Relaxed structures: InSnSe3

One point defect at a time was put into a sheet of InSnSe3: Sn-on-Se antisite; Sn vacancy. The perfect cell has 30 atoms. Its lattice was held, and the atoms relaxed.

A sheet of InSnSe3, relaxed in r2SCAN:
30
Lattice="0 11.8187 0 -10.2353 -5.9094 0 0 0 16.7042" pbc="T T F"
Se -8.977 -3.731 6.551
Se -5.566 -2.179 6.551
Se -9.339 0 6.551
Se -2.516 0 6.551
Se -5.566 2.179 6.551
Se -8.977 3.731 6.551
Se -2.154 3.731 6.551
Se -5.927 5.909 6.551
Se -2.154 8.088 6.551
Sn -6.824 0 7.003
Sn 0 0 7.003
Sn -3.412 5.909 7.003
In -6.824 -3.94 8.352
In -3.412 -1.97 8.352
In -3.412 1.97 8.352
In -6.824 3.94 8.352
In 0 3.94 8.352
In 0 7.879 8.352
Sn -6.824 0 9.701
Sn 0 0 9.701
Sn -3.412 5.909 9.701
Se -8.081 -2.179 10.153
Se -4.308 0 10.153
Se -8.081 2.179 10.153
Se -1.258 2.179 10.153
Se -4.67 3.731 10.153
Se -7.72 5.909 10.153
Se -0.896 5.909 10.153
Se -4.67 8.088 10.153
Se -1.258 9.64 10.153

A sheet of InSnSe3, relaxed in PBEsol:
30
Lattice="0 11.7 0 -10.1325 -5.85 0 0 0 16.7042" pbc="T T F"
Se -8.875 -3.671 6.545
Se -5.497 -2.179 6.545
Se -9.27 0 6.545
Se -2.516 0 6.545
Se -5.497 2.179 6.545
Se -8.875 3.671 6.545
Se -2.12 3.671 6.545
Se -5.893 5.85 6.545
Se -2.12 8.028 6.545
Sn -6.755 0 7.002
Sn 0 0 7.002
Sn -3.377 5.85 7.002
In -6.755 -3.9 8.352
In -3.377 -1.95 8.352
In -3.377 1.95 8.352
In -6.755 3.9 8.352
In 0 3.9 8.352
In 0 7.8 8.352
Sn -6.755 0 9.703
Sn 0 0 9.703
Sn -3.377 5.85 9.703
Se -8.013 -2.179 10.16
Se -4.239 0 10.16
Se -8.013 2.179 10.16
Se -1.258 2.179 10.16
Se -4.635 3.671 10.16
Se -7.617 5.85 10.16
Se -0.862 5.85 10.16
Se -4.635 8.028 10.16
Se -1.258 9.521 10.16

A neutral Sn-on-Se antisite in a sheet of InSnSe3, 30-atom cell, relaxed in r2SCAN:
30
Lattice="0 11.8187 0 -10.2353 -5.9094 0 0 0 16.7042" pbc="T T F"
Sn -3.354 5.856 6.041
Se -9.327 0.26 6.135
Se -8.765 -3.923 6.183
Sn -0.532 3.816 6.257
Se -5.584 -2.133 6.514
Se -5.993 5.906 6.633
Se -2.208 8.272 6.594
Se -2.553 0.37 6.738
Se -5.547 2.152 6.718
Se -9.067 3.802 6.658
Sn -6.915 -0.011 6.938
Sn -0.019 0.123 7.109
In -6.787 7.842 8.335
In -3.501 -2.018 8.384
In -6.861 3.955 8.383
In -0.126 7.952 8.363
In -3.61 1.718 8.834
Sn -3.346 5.807 8.909
In -0.239 3.836 9.107
Sn -7.067 -0.059 9.652
Sn -0.015 0.056 9.835
Se -4.593 7.844 9.95
Se -4.623 3.839 10.072
Se -8.177 2.175 10.16
Se -7.739 5.899 10.245
Se -1.089 6.112 10.2
Se -1.34 9.729 10.186
Se -8.052 -2.338 10.28
Se -4.587 -0.244 10.32
Se -1.47 1.987 10.682

A neutral Sn-on-Se antisite in a sheet of InSnSe3, 30-atom cell, relaxed in PBEsol (doubtful: a reported test of magnetic order or of stability may not show what is said of it):
30
Lattice="0 11.7 0 -10.1325 -5.85 0 0 0 16.7042" pbc="T T F"
Sn -3.261 5.831 6.06
Se -8.597 -3.829 6.209
Se -9.302 0.268 6.204
Sn -0.62 3.698 6.282
Se -5.462 -2.117 6.555
Se -2.457 0.753 6.554
Se -8.97 3.765 6.622
Se -5.897 5.837 6.598
Se -2.212 8.273 6.647
Se -5.496 2.13 6.675
Sn -6.863 -0.021 6.938
Sn -0.016 0.162 7.054
In -6.74 7.746 8.324
In -0.093 7.84 8.346
In -6.791 3.908 8.353
In -3.545 9.574 8.554
In -3.537 1.695 8.784
Sn -3.294 5.715 8.917
In -0.248 3.772 9.109
Sn -7.005 -0.067 9.651
Sn -0.043 0.049 9.783
Se -4.617 7.66 10.046
Se -4.592 3.758 10.059
Se -8.092 2.181 10.162
Se -7.664 5.825 10.217
Se -1.049 6.051 10.221
Se -1.314 9.581 10.199
Se -7.971 -2.36 10.286
Se -4.509 -0.244 10.314
Se -1.489 1.955 10.694

A neutral Sn vacancy in a sheet of InSnSe3, 30-atom cell, relaxed in r2SCAN:
29
Lattice="0 11.8187 0 -10.2353 -5.9094 0 0 0 16.7042" pbc="T T F"
Se -2.164 3.748 6.529
Se -5.908 5.909 6.529
Se -2.164 8.071 6.529
Se -5.574 -2.163 6.691
Se -9.322 0 6.691
Se -5.574 2.163 6.691
Se -9.105 -3.952 6.852
Se -2.26 0 6.852
Se -9.105 3.952 6.852
Sn -3.412 5.909 6.852
Sn -6.824 0 7.13
In -6.897 -3.98 8.4
In -10.234 -2.053 8.4
In -3.34 -1.927 8.4
Sn 0 0 8.399
In -3.34 1.927 8.4
In -10.234 2.053 8.4
In -6.897 3.98 8.4
Sn -3.412 5.909 9.672
Sn -6.824 0 9.945
Se -1.13 1.957 9.946
Se -7.975 5.909 9.946
Se -1.13 9.861 9.946
Se -4.661 3.746 10.109
Se -0.914 5.909 10.109
Se -4.661 8.072 10.109
Se -8.072 -2.162 10.272
Se -4.327 0 10.272
Se -8.072 2.162 10.272

A neutral Sn vacancy in a sheet of InSnSe3, 30-atom cell, relaxed in PBEsol:
29
Lattice="0 11.7 0 -10.1325 -5.85 0 0 0 16.7042" pbc="T T F"
Se -2.124 3.679 6.532
Se -5.884 5.85 6.532
Se -2.124 8.021 6.532
Se -5.502 -2.171 6.675
Se -9.262 0 6.675
Se -5.502 2.171 6.675
Se -9.016 -3.917 6.834
Se -2.232 0 6.834
Se -9.016 3.917 6.834
Sn -3.377 5.85 6.878
Sn -6.755 0 7.135
In -6.818 -3.935 8.4
In -10.131 -2.022 8.4
In -3.316 -1.913 8.4
Sn 0 0 8.398
In -3.316 1.913 8.4
In -10.131 2.022 8.4
In -6.818 3.935 8.4
Sn -3.377 5.85 9.667
Sn -6.755 0 9.92
Se -1.116 1.933 9.963
Se -7.9 5.85 9.963
Se -1.116 9.766 9.963
Se -4.631 3.68 10.124
Se -0.871 5.85 10.124
Se -4.631 8.02 10.124
Se -8.009 -2.172 10.27
Se -4.247 0 10.27
Se -8.009 2.172 10.27
